Crystal record: Y5Co4Cu (P4/mmm)

Y5Co4Cu was derived from Sc5Co4Ni (P4/mmm) by replacing Ni by Cu, then replacing Sc by Y.

How was it computed?
The DFT code relaxed the cell in r2SCAN, with the DFT code's soft PAW datasets, plane waves to 500 eV, Gaussian smearing of 0.1 eV. A copy was also relaxed with the hybrid HSE06 and PBEsol.

Computing times, on virtual CPUs of a shared AMD EPYC server
Method | k-points | One run
r2SCAN | 11×11×2 | 2.5 min on 1 CPU
PBEsol | 11×11×2 | 94 s on 1 CPU
r2SCAN (second run) | 11×11×2 | 85 s on 1 CPU
HSE06 | 10×10×2 | 61 s on 16 CPUs
One run is the wall time to compute the 10-atom cell from scratch, at fixed geometry with those k-points, plus any analysis of its bands, orbitals and charges, which differs between methods.

r2SCAN tends to overstate a metal's moments. HSE06 tends to make a metal's bands too wide and its moments too large, so a GGA is often nearer to measurement. The density of states is a broadened average over interpolated bands, and can be 20% or more from the value at the Fermi level itself. Bulk Y5Co4Cu was computed with parallel spins. At its relaxed geometry under PBEsol, one antiparallel start ends within 15 meV per magnetic atom, so the true order is left open. That test may not hold for r2SCAN, which finds much larger moments.

Where are the atoms?
Tetragonal, P4/mmm (No. 123), with a = 3.406 Å, c = 17.011 Å
Y 1a (0, 0, 0), 2g (0, 0, 0.1982), 2g (0, 0, 0.3953)
Co 2h (1/2, 1/2, 0.0999), 2h (1/2, 1/2, 0.3008)
Cu 1d (1/2, 1/2, 1/2)

What does the calculation predict?
Property | Method and value
Formation energy (eV/atom) | r2SCAN gives −0.149, HSE06 gives −0.330, PBEsol gives −0.125
Spin moment per atom (μB) | r2SCAN gives 0.21, HSE06 gives 0.25, PBEsol gives 0.12
Volume per atom (Å³) | r2SCAN gives 19.74, HSE06 gives 20.81, PBEsol gives 18.30
Bulk modulus (GPa) | PBEsol gives 91
Density of states at E_F (states/eV per atom) | r2SCAN gives 0.54, HSE06 gives 0.55, PBEsol gives 0.63
Shear modulus (GPa) | PBEsol gives 42

It has no band gap in r2SCAN, and the states at the Fermi level are mainly Y d and Co d. It has none in HSE06 either.

What is known of its stability?
At 0 K, r2SCAN finds no imaginary vibration at the zone centre.